Computed properties of CoPtNi2Cu4 (I4mm)

CoPtNi2Cu4 was derived from CoPtNi2Al4 (I4mm; itself made from NiAl by substitution) by replacing Al by Cu.

Method
Our DFT code relaxed the cell in PBEsol, with our DFT code's soft PAW datasets, plane waves to 420 eV, Gaussian smearing of 0.1 eV. A copy was also relaxed with the hybrid HISS (our DFT code) and the machine-learned potential PET-OMat-S.

Computing times, on virtual CPUs of a shared AMD EPYC server
Method | k-points | One run
PBEsol (our DFT code) | 9×9×9 | 1.8 min on 1 CPU
MS-B86bl (VASP) | 9×9×9 | not given
r2SCAN (our DFT code) | 9×9×9 | 1.9 min on 1 CPU
HISS (our DFT code) | 7×7×7 | 2 min on 12 CPUs
PET-OMat-S | n/a | under 1 s on 1 CPU
One run is the wall time to compute the 8-atom cell from scratch, at fixed geometry with those k-points, plus any analysis of its bands, orbitals and charges, which differs between methods.

The cell's proportions changed by 34% as it relaxed. HISS tends to make a metal's bands too wide and its moments too large, so a GGA is often nearer to measurement. HISS is a doubly range-separated hybrid on PBE, with exact exchange only at middle range. Bulk CoPtNi2Cu4 was computed with parallel spins. At its relaxed geometry under PBEsol, the lower of two antiparallel starts ends within 15 meV per magnetic atom, so the true order is left open.

Structure
{"space_group": "I4mm (No. 107)", "abc_angstrom": [3.576, 3.576, 14.404], "angles": [90, 90, 90], "sites": [["Cu", "4b", 0, 0.5, 0.3794], ["Cu", "4b", 0, 0.5, 0.1205], ["Co", "2a", 0, 0, 0.5003], ["Ni", "2a", 0, 0, 0.9996], ["Ni", "2a", 0, 0, 0.2505], ["Pt", "2a", 0, 0, 0.7497]]}

Properties
Formation energy (eV/atom): PBEsol gives 0.055, PET-OMat-S gives 0.039
Spin moment per atom (μB): PBEsol gives 0.32, HISS gives 0.53
Volume per atom (Å³): PBEsol gives 11.51, PET-OMat-S gives 11.97
Bulk modulus (GPa): PBEsol gives 203, PET-OMat-S gives 175

It has no band gap in PBEsol, and the states at the Fermi level are mainly Co d and Ni d. It has none in HISS either.

Stability
At 0 K, PBEsol finds no imaginary vibration at the zone centre, though r2SCAN in our DFT code finds it unstable against strain. In PBEsol it is unstable against its elements.